Computed properties of InNbSe2Te2 (P-6m2)

The starting structure is that of WSe2 (P6_3/mmc), with W replaced by equal parts of In and Nb and half of the Se replaced by Te in one ordered arrangement.

VASP relaxed the cell in r2SCAN+D3(BJ), with PBE PAW potentials (Se, Nb_sv, In_d, Te), a 450 eV cutoff, Gaussian smearing of 0.1 eV. A copy was also relaxed with rev-vdW-DF2 (VASP).

Computing times, on virtual CPUs of a shared Intel Xeon server
Method | k-points | One run
r2SCAN+D3(BJ) (VASP) | 11×11×3 | not given
r2SCAN+D3(BJ) (GPAW) | 11×11×3 | 2.5 min on 4 CPUs
rev-vdW-DF2 (VASP) | 11×11×3 | not given
SCAN (GPAW) | 11×11×3 | 3.5 min on 2 CPUs
One run is the wall time to compute the 6-atom cell from scratch, at fixed geometry with those k-points, plus any analysis of its bands, orbitals and charges, which differs between methods.

A machine-learned potential finds that this structure, once disturbed, distorts and gains at least 92 meV per atom. The density of states is a broadened average over interpolated bands, and can be 20% or more from the value at the Fermi level itself.

data_InNbSe2Te2
_symmetry_space_group_name_H-M 'P-6m2'
_symmetry_Int_Tables_number 187
_cell_length_a 3.746
_cell_length_b 3.746
_cell_length_c 12.628
_cell_angle_alpha 90
_cell_angle_beta 90
_cell_angle_gamma 120
loop_
_atom_site_label
_atom_site_fract_x
_atom_site_fract_y
_atom_site_fract_z
Se1 0.6667 0.3333 0.1344
Nb1 0.6667 0.3333 0.5
In1 0.3333 0.6667 0
Te1 0.3333 0.6667 0.3586

Property | Method and value
Formation energy (eV/atom) | r2SCAN+D3(BJ) gives −0.361, rev-vdW-DF2 gives −0.269
Volume per atom (Å³) | r2SCAN+D3(BJ) gives 25.58, rev-vdW-DF2 gives 25.51
Density of states at E_F (states/eV per atom) | r2SCAN+D3(BJ) gives 1.15, rev-vdW-DF2 gives 1.14

It has no band gap in r2SCAN+D3(BJ), and the states at the Fermi level are mainly Se p and Nb d.